Relaxed structures: Ag2TeO3

Films of Ag2TeO3 with (001) faces were cut to different thicknesses. Each has the bulk's composition, and bare surfaces. The in-plane lattice was held at the bulk's, and all atoms relaxed.

Ag2TeO3 (P21/c), relaxed in r2SCAN (VASP):
{"group": "P2_1/c", "cell": {"a": 4.913, "b": 10.38, "c": 7.168, "beta": 93.68}, "sites": [["Ag", "4e", 0.2662, 0.2493, 0.3882], ["Ag", "4e", 0.2663, 0.5716, 0.8891], ["O", "4e", 0.1419, 0.1112, 0.1258], ["O", "4e", 0.2396, 0.0314, 0.6824], ["O", "4e", 0.2727, 0.739, 0.2023], ["Te", "4e", 0.2419, 0.5981, 0.3669]]}

Ag2TeO3 (P21/c), relaxed in PBEsol (VASP):
{"group": "P2_1/c", "cell": {"a": 4.941, "b": 9.84, "c": 7.225, "beta": 94.21}, "sites": [["Ag", "4e", 0.2615, 0.5607, 0.9168], ["Ag", "4e", 0.2826, 0.2419, 0.3701], ["O", "4e", 0.1463, 0.118, 0.1024], ["O", "4e", 0.2304, 0.0294, 0.6967], ["O", "4e", 0.269, 0.7431, 0.7289], ["Te", "4e", 0.2408, 0.6032, 0.3898]]}

The (001) surface of Ag2TeO3 (P21/c), 3.6 Å film, relaxed in r2SCAN (VASP):
12
Lattice="4.9108 0 0 0 10.386 0 0 0 15.4038" pbc="T T F"
Te 3.662 0.868 5.965
O 0.59 0.97 6.356
O 3.24 2.611 6.457
Ag 1.033 2.994 7.227
O 3.231 10.262 7.497
Ag 3.676 4.414 7.641
Ag 0.974 9.607 7.763
O 1.419 5.069 7.907
Ag 3.617 8.187 8.176
O 1.41 7.804 8.947
O 4.059 6.163 9.048
Te 0.988 6.061 9.439

The (001) surface of Ag2TeO3 (P21/c), 3.6 Å film, relaxed in PBEsol (VASP):
12
Lattice="4.9408 0 0 0 9.8399 0 0 0 15.4038" pbc="T T F"
Te 3.672 0.706 6.029
O 3.252 2.524 6.207
O 0.598 0.853 6.396
Ag 1.072 2.88 7.081
Ag 3.693 4.142 7.553
O 3.21 0.011 7.725
O 1.468 4.931 7.679
Ag 0.985 9.062 7.851
Ag 3.606 7.8 8.323
O 4.08 5.773 9.008
O 1.426 7.444 9.197
Te 1.006 5.626 9.375

The (001) surface of Ag2TeO3 (P21/c), 7.2 Å film, relaxed in r2SCAN (VASP):
24
Lattice="4.9108 0 0 0 10.386 0 0 0 19.0056" pbc="T T F"
Te 3.61 1.157 6.535
O 0.549 1.118 6.779
Ag 3.337 4.971 6.952
O 0.914 5.182 7.173
O 3.278 2.729 7.479
Ag 3.278 8.123 7.454
O 0.863 8.012 7.612
O 3.204 10.356 7.942
Ag 1.027 2.775 8.306
Te 0.932 6.403 8.594
Ag 0.9 10.13 8.771
O 3.967 6.353 8.881
O 0.422 4.032 10.125
Ag 3.489 0.256 10.235
Te 3.457 3.983 10.411
Ag 3.362 7.611 10.7
O 1.185 0.03 11.064
O 3.526 2.374 11.394
O 1.111 7.657 11.526
Ag 1.111 2.263 11.552
O 3.474 5.204 11.833
Ag 1.052 5.415 12.054
O 3.84 9.267 12.226
Te 0.779 9.229 12.471

The (001) surface of Ag2TeO3 (P21/c), 7.2 Å film, relaxed in PBEsol (VASP):
24
Lattice="4.9408 0 0 0 9.8399 0 0 0 19.0056" pbc="T T F"
Te 3.601 1.023 6.574
O 0.527 1.008 6.783
Ag 3.234 4.713 6.974
O 0.794 4.784 7.138
Ag 3.191 7.524 7.295
O 0.761 7.612 7.493
O 3.242 2.565 7.586
O 3.192 9.657 7.989
Ag 1.006 2.484 8.394
Te 0.902 6.029 8.552
O 3.949 6 8.924
Ag 0.893 9.452 8.863
Ag 3.523 0.388 10.143
O 0.466 3.84 10.081
Te 3.513 3.811 10.454
Ag 3.409 7.356 10.612
O 1.223 0.183 11.017
O 1.173 7.275 11.42
O 3.655 2.228 11.513
Ag 1.224 2.316 11.711
O 3.621 5.056 11.868
Ag 1.182 5.127 12.032
O 3.888 8.832 12.223
Te 0.815 8.817 12.431

The (001) surface of Ag2TeO3 (P21/c), 10.8 Å film, relaxed in r2SCAN (VASP):
36
Lattice="4.9108 0 0 0 10.386 0 0 0 22.6075" pbc="T T F"
Te 3.468 1.088 6.593
O 0.405 1.066 6.839
Ag 3.262 4.796 6.915
O 0.819 4.992 7.107
Ag 3.243 8.02 7.413
O 0.827 7.839 7.491
O 3.119 2.601 7.628
O 3.074 10.23 7.957
Ag 0.875 2.622 8.482
Te 0.889 6.243 8.501
Ag 0.724 9.861 8.717
O 3.931 6.229 8.814
Ag 3.302 0.577 10.16
O 0.354 3.942 10.315
Te 3.37 4.021 10.387
Ag 3.229 7.643 10.528
O 0.883 0.151 10.885
O 0.912 7.706 11.089
O 3.215 2.513 11.519
O 3.245 5.344 11.722
Ag 0.898 2.45 12.08
Te 0.757 9.214 12.221
O 3.773 9.135 12.293
Ag 0.825 5.77 12.447
O 0.196 1.036 13.793
Ag 3.404 4.668 13.891
Te 3.238 1.05 14.107
Ag 3.253 7.815 14.125
O 1.053 5.037 14.651
O 1.008 7.794 14.98
O 3.301 2.646 15.116
Ag 0.884 2.827 15.195
O 3.309 10.185 15.5
Ag 0.866 9.989 15.692
O 3.723 6.259 15.769
Te 0.66 6.281 16.014

The (001) surface of Ag2TeO3 (P21/c), 10.8 Å film, relaxed in PBEsol (VASP):
36
Lattice="4.9408 0 0 0 9.8399 0 0 0 22.6075" pbc="T T F"
Te 3.4 0.989 6.537
O 0.324 0.995 6.773
Ag 3.119 4.657 6.948
O 0.645 4.699 7.129
Ag 3.078 7.461 7.327
O 0.638 7.529 7.486
O 3.009 2.512 7.564
O 2.998 9.609 7.942
Ag 0.789 2.428 8.445
Te 0.801 5.945 8.542
Ag 0.656 9.387 8.807
O 3.855 5.926 8.931
Ag 3.273 0.496 10.063
O 0.352 3.745 10.231
Te 3.366 3.793 10.335
Ag 3.18 7.365 10.567
O 0.922 0.185 10.902
O 0.875 7.193 11.106
O 3.277 2.273 11.501
O 3.23 5.105 11.705
Ag 0.973 2.445 12.041
Te 0.787 8.713 12.273
O 3.801 8.665 12.376
Ag 0.88 5.416 12.544
O 0.298 1.006 13.676
Ag 3.497 4.467 13.801
Te 3.352 1.025 14.065
Ag 3.363 7.348 14.162
O 1.154 4.689 14.666
O 1.144 7.432 15.044
O 3.514 2.609 15.122
Ag 1.074 2.541 15.28
O 3.508 9.619 15.479
Ag 1.033 9.577 15.66
O 3.829 5.915 15.835
Te 0.752 5.909 16.07
